Crystal record: SrCuAgGeS3Se (P1)

This crystal was built from SrAg2GeS3Se (P1) by replacing 50% of the Ag by Cu in an ordered pattern.

Method
The geometry is from PBEsol (our DFT code, 420 eV cutoff). Single-point runs followed with the hybrid HSE06 (VASP). Values from MS0 (VASP) follow a separate relaxation.

Computing times, on virtual CPUs of a shared AMD EPYC server
Method | k-points | One run
PBEsol (our DFT code) | 5×5×5 | 88 s on 1 CPU
MS0 (VASP) | 5×5×5 | not given
HSE06 (VASP) | 3×3×3 | not given
HISS (our DFT code) | 3×3×3 | 2 min on 1 CPU
One run is the wall time to compute the 8-atom cell from scratch, at fixed geometry with those k-points, plus any analysis of its bands, orbitals and charges, which differs between methods. Semilocal runs correct the energies, forces and stresses of HISS (our DFT code) for a coarse k-mesh, and a single run's time leaves them out.

The formation energy's elemental references include the S8 molecule. MS0 is the first meta-GGA “made simple”. MS0 typically makes a semiconductor's gap 0.6 eV too narrow. A review of the runs doubts the band gap, harmonic-mean electron mass and harmonic-mean hole mass from HISS (our DFT code), as this method may have relaxed the cell to another structure than the given one.

Structure
The crystal is triclinic (P1). Its primitive cell in extended XYZ format, in Å:
8
Lattice="6.0649 0.1654 0.0461 -1.2266 5.9196 -0.054 -2.4519 -2.9624 4.6986" pbc="T T T"
S -0.966 -0.454 2.251
S 2.235 1.988 2.519
S 2.115 -1.224 4.246
Ge 2.877 -0.147 2.441
Se 0.76 4.785 0.427
Sr -0.794 2.679 2.256
Cu 4.776 6.044 0.021
Ag 1.945 2.155 0.01

Stability
At 0 K, PBEsol finds no imaginary vibration at the zone centre.

Properties
Property | PBEsol | HSE06 | MS0
Band gap (eV) | 0.63 | 1.42 | 0.94
Formation energy (eV/atom) | −0.751 | n/a | −0.775
Volume per atom (Å³) | 21.19 | n/a | 22.52
Bulk modulus (GPa) | 51 | n/a | n/a
Harmonic-mean electron mass (m_e) | 0.245 | n/a | 0.858
Harmonic-mean hole mass (m_e) | n/a | n/a | 0.75

In PBEsol the gap is indirect. Local-orbital PBEsol in the program SIESTA disagrees on the harmonic-mean hole mass, giving 2.67 m_e. The hybrid HISS in our DFT code disagrees on the band gap, giving 2.34 eV. r2SCAN in our DFT code has no result, as it relaxes the crystal to another structure. The machine-learned potential PET-OMat-S+D3(BJ) has no result, as it relaxes the crystal to another structure.